Relaxed structures: Cs2SnCl6

Films of Cs2SnCl6 with (111) faces were cut to different thicknesses. Each has the bulk's composition, and bare surfaces. The in-plane lattice was held at the bulk's, and all atoms relaxed.

The (111) surface of Cs2SnCl6 (Fm-3m), 5.8 Å film, relaxed in LDA (GPAW):
9
Lattice="7.0596 0 0 -3.5298 6.1138 0 0 0 15.8819" pbc="T T F"
Cl -1.727 3.079 6.548
Cl 1.727 3.079 6.548
Cl 0 6.07 6.548
Cs 0 0 6.582
Sn 0 4.076 7.941
Cs 3.53 2.038 9.3
Cl 0 2.082 9.334
Cl -1.727 5.073 9.334
Cl 1.727 5.073 9.334

The (111) surface of Cs2SnCl6 (Fm-3m), 5.8 Å film, relaxed in PBEsol (CP2K):
9
Lattice="7.3423 0 0 -3.6712 6.3586 0 0 0 15.8819" pbc="T T F"
Cl -1.771 3.216 6.518
Cl 1.771 3.216 6.518
Cl 0 6.284 6.518
Cs 0 0 6.562
Sn 0 4.239 7.941
Cs 3.671 2.12 9.32
Cl 0 2.194 9.364
Cl -1.771 5.262 9.364
Cl 1.771 5.262 9.364

The (111) surface of Cs2SnCl6 (Fm-3m), 11.5 Å film, relaxed in LDA (GPAW):
18
Lattice="7.0596 0 0 -3.5298 6.1138 0 0 0 21.6458" pbc="T T F"
Cl -1.735 3.074 6.528
Cl 1.735 3.074 6.528
Cl 0 6.08 6.528
Cs 0 0 6.586
Sn 0 4.076 7.889
Cl 0 2.1 9.324
Cl -1.711 5.064 9.324
Cl 1.711 5.064 9.324
Cs 3.53 2.038 9.393
Cl 1.819 1.05 12.322
Cl 5.241 1.05 12.322
Cl 3.53 4.014 12.322
Cs 0 4.076 12.253
Sn 3.53 2.038 13.756
Cs 0 0 15.059
Cl 3.53 0.034 15.118
Cl 1.794 3.04 15.118
Cl 5.265 3.04 15.118

The (111) surface of Cs2SnCl6 (Fm-3m), 11.5 Å film, relaxed in PBEsol (CP2K):
18
Lattice="7.3423 0 0 -3.6712 6.3586 0 0 0 21.6458" pbc="T T F"
Cl -1.78 3.211 6.395
Cl 1.78 3.211 6.395
Cl 0 6.295 6.395
Cs 0 0 6.478
Sn 0 4.239 7.781
Cl 0 2.217 9.254
Cl -1.751 5.25 9.254
Cl 1.751 5.25 9.254
Cs 3.671 2.12 9.35
Cs 0 4.239 12.296
Cl 1.92 1.109 12.391
Cl 5.422 1.109 12.391
Cl 3.671 4.141 12.391
Sn 3.671 2.12 13.865
Cs 0 0 15.168
Cl 3.671 0.064 15.251
Cl 1.891 3.147 15.251
Cl 5.452 3.147 15.251

The (111) surface of Cs2SnCl6 (Fm-3m), 17.3 Å film, relaxed in LDA (GPAW):
27
Lattice="7.0596 0 0 -3.5298 6.1138 0 0 0 27.4097" pbc="T T F"
Cl -1.735 3.074 6.512
Cl 1.735 3.074 6.512
Cl 0 6.08 6.512
Cs 0 0 6.572
Sn 0 4.076 7.874
Cl 0 2.1 9.31
Cl -1.711 5.064 9.31
Cl 1.711 5.064 9.31
Cs 3.53 2.038 9.374
Cs 0 4.076 12.246
Cl 1.81 1.045 12.301
Cl 5.25 1.045 12.301
Cl 3.53 4.024 12.301
Sn 3.53 2.038 13.705
Cl 3.53 0.052 15.108
Cl 1.81 3.031 15.108
Cl 5.25 3.031 15.108
Cs 0 0 15.164
Cs 3.53 2.038 18.036
Cl 0 1.975 18.1
Cl -1.819 5.126 18.1
Cl 1.819 5.126 18.1
Sn 0 0 19.535
Cs 0 4.076 20.837
Cl 1.735 1.002 20.897
Cl 5.324 1.002 20.897
Cl 3.53 4.11 20.897

The (111) surface of Cs2SnCl6 (Fm-3m), 17.3 Å film, relaxed in PBEsol (CP2K):
27
Lattice="7.3423 0 0 -3.6712 6.3586 0 0 0 27.4097" pbc="T T F"
Cl -1.78 3.211 6.279
Cl 1.78 3.211 6.279
Cl 0 6.294 6.279
Cs 0 0 6.358
Sn 0 4.239 7.665
Cl 0 2.218 9.138
Cl -1.75 5.25 9.138
Cl 1.75 5.25 9.138
Cs 3.671 2.12 9.226
Cs 0 4.239 12.195
Cl 1.911 1.103 12.27
Cl 5.431 1.103 12.27
Cl 3.671 4.152 12.27
Sn 3.671 2.12 13.705
Cl 3.671 0.087 15.14
Cl 1.911 3.136 15.14
Cl 5.431 3.136 15.14
Cs 0 0 15.215
Cs 3.671 2.12 18.184
Cl 0 2.021 18.272
Cl -1.921 5.348 18.272
Cl 1.921 5.348 18.272
Sn 0 0 19.744
Cl 1.78 1.028 21.131
Cl 5.562 1.028 21.131
Cs 0 4.239 21.052
Cl 3.671 4.303 21.131
